Relaxed structures: TiNiSi2

The outermost plane of Ti on both faces of a (100) film of TiNiSi2 was replaced by Nb, Hf or Ta. The film has 16 atoms in its cell. They relaxed, at the in-plane lattice that an earlier step gave it.

A (100) film of TiNiSi2, about 8 Å thick (on the ordered crystal's own axes), relaxed in PBEsol (VASP):
16
Lattice="5.4316 0 0 0 4.9393 0 0 0 18.6758" pbc="T T F"
Si 1.979 0.578 6.366
Si 4.101 1.852 6.38
Ni 2.168 3.126 6.559
Ti 4.914 4.357 6.681
Ti 0.484 1.777 8.339
Ni 3.282 0.68 8.414
Si 3.538 3.145 8.395
Si 1.277 4.242 8.389
Si 1.894 0.675 10.281
Si 4.155 1.773 10.287
Ni 2.15 3.149 10.262
Ti 4.948 4.247 10.337
Ti 0.517 1.888 11.994
Ni 3.263 0.656 12.117
Si 3.452 3.048 12.31
Si 1.331 4.322 12.296

A (100) film of TiNiSi2, about 8 Å thick (on the ordered crystal's own axes), relaxed in LDA (SIESTA):
16
Lattice="5.4316 0 0 0 4.9393 0 0 0 18.6758" pbc="T T F"
Si 1.968 0.575 6.385
Si 4.101 1.855 6.402
Ni 2.165 3.12 6.608
Ti 4.913 4.359 6.724
Ni 3.282 0.676 8.417
Ti 0.487 1.779 8.355
Si 3.536 3.15 8.408
Si 1.278 4.243 8.403
Si 1.895 0.68 10.267
Si 4.154 1.773 10.272
Ni 2.15 3.146 10.259
Ti 4.945 4.248 10.321
Ti 0.518 1.889 11.952
Ni 3.267 0.65 12.068
Si 3.463 3.045 12.291
Si 1.331 4.325 12.273

A (100) film of TiNiSi2, about 8 Å thick (on the ordered crystal's own axes), with Nb for the outermost Ti, relaxed in PBEsol (VASP):
16
Lattice="5.4316 0 0 0 4.9393 0 0 0 18.9444" pbc="T T F"
Si 1.983 0.56 6.488
Si 4.133 1.857 6.451
Ni 2.154 3.093 6.68
Nb 4.909 4.339 6.847
Ti 0.489 1.798 8.478
Si 3.516 3.124 8.519
Si 1.301 4.267 8.528
Ni 3.281 0.719 8.557
Si 1.916 0.654 10.425
Si 4.13 1.797 10.416
Ni 2.151 3.188 10.388
Ti 4.943 4.268 10.466
Nb 0.522 1.87 12.097
Ni 3.278 0.623 12.265
Si 3.448 3.03 12.457
Si 1.299 4.327 12.493

A (100) film of TiNiSi2, about 8 Å thick (on the ordered crystal's own axes), with Nb for the outermost Ti, relaxed in LDA (SIESTA):
16
Lattice="5.4316 0 0 0 4.9393 0 0 0 18.9444" pbc="T T F"
Si 1.97 0.56 6.505
Si 4.135 1.859 6.477
Ni 2.153 3.085 6.731
Nb 4.908 4.342 6.878
Ti 0.491 1.797 8.498
Si 3.515 3.129 8.534
Si 1.302 4.264 8.539
Ni 3.278 0.721 8.557
Si 1.916 0.659 10.41
Si 4.13 1.795 10.405
Ni 2.153 3.191 10.387
Ti 4.94 4.267 10.446
Nb 0.523 1.872 12.067
Ni 3.278 0.615 12.214
Si 3.461 3.029 12.439
Si 1.297 4.328 12.467

A (100) film of TiNiSi2, about 8 Å thick (on the ordered crystal's own axes), with Hf for the outermost Ti, relaxed in PBEsol (VASP):
16
Lattice="5.4316 0 0 0 4.9393 0 0 0 18.9444" pbc="T T F"
Si 1.997 0.593 6.485
Si 4.06 1.863 6.457
Ni 2.16 3.159 6.675
Hf 4.918 4.352 6.695
Ni 3.288 0.668 8.528
Ti 0.489 1.772 8.475
Si 3.518 3.112 8.532
Si 1.291 4.237 8.537
Si 1.913 0.643 10.412
Si 4.141 1.767 10.408
Ni 2.144 3.138 10.416
Ti 4.943 4.242 10.469
Hf 0.514 1.882 12.25
Ni 3.272 0.689 12.27
Si 3.435 3.063 12.46
Si 1.371 4.333 12.487

A (100) film of TiNiSi2, about 8 Å thick (on the ordered crystal's own axes), with Hf for the outermost Ti, relaxed in LDA (SIESTA):
16
Lattice="5.4316 0 0 0 4.9393 0 0 0 18.9444" pbc="T T F"
Si 1.981 0.59 6.502
Si 4.061 1.862 6.485
Ni 2.162 3.157 6.723
Hf 4.917 4.351 6.741
Ni 3.284 0.67 8.531
Ti 0.489 1.773 8.489
Si 3.518 3.118 8.546
Si 1.292 4.235 8.55
Si 1.913 0.649 10.398
Si 4.139 1.766 10.395
Ni 2.148 3.139 10.413
Ti 4.942 4.243 10.455
Ni 3.27 0.688 12.221
Hf 0.514 1.881 12.203
Si 3.45 3.06 12.442
Si 1.37 4.332 12.46

A (100) film of TiNiSi2, about 8 Å thick (on the ordered crystal's own axes), with Ta for the outermost Ti, relaxed in PBEsol (VASP):
16
Lattice="5.4316 0 0 0 4.9393 0 0 0 18.9444" pbc="T T F"
Si 4.148 1.86 6.418
Si 1.959 0.573 6.475
Ni 2.156 3.107 6.666
Ta 4.915 4.342 6.869
Ni 3.284 0.712 8.541
Ti 0.487 1.797 8.477
Si 3.506 3.102 8.516
Si 1.315 4.264 8.534
Si 1.926 0.632 10.428
Si 4.116 1.794 10.41
Ni 2.147 3.182 10.404
Ti 4.944 4.266 10.468
Ta 0.517 1.872 12.076
Ni 3.276 0.637 12.278
Si 3.473 3.043 12.469
Si 1.283 4.329 12.527

A (100) film of TiNiSi2, about 8 Å thick (on the ordered crystal's own axes), with Ta for the outermost Ti, relaxed in LDA (SIESTA):
16
Lattice="5.4316 0 0 0 4.9393 0 0 0 18.9444" pbc="T T F"
Si 4.157 1.862 6.449
Si 1.941 0.574 6.495
Ni 2.156 3.099 6.717
Ta 4.913 4.345 6.909
Ni 3.282 0.715 8.542
Ti 0.49 1.795 8.499
Si 3.506 3.106 8.53
Si 1.316 4.261 8.544
Si 1.926 0.636 10.414
Si 4.115 1.792 10.401
Ni 2.15 3.185 10.403
Ti 4.941 4.265 10.445
Ta 0.519 1.875 12.035
Ni 3.276 0.629 12.228
Si 3.491 3.044 12.449
Si 1.275 4.332 12.496
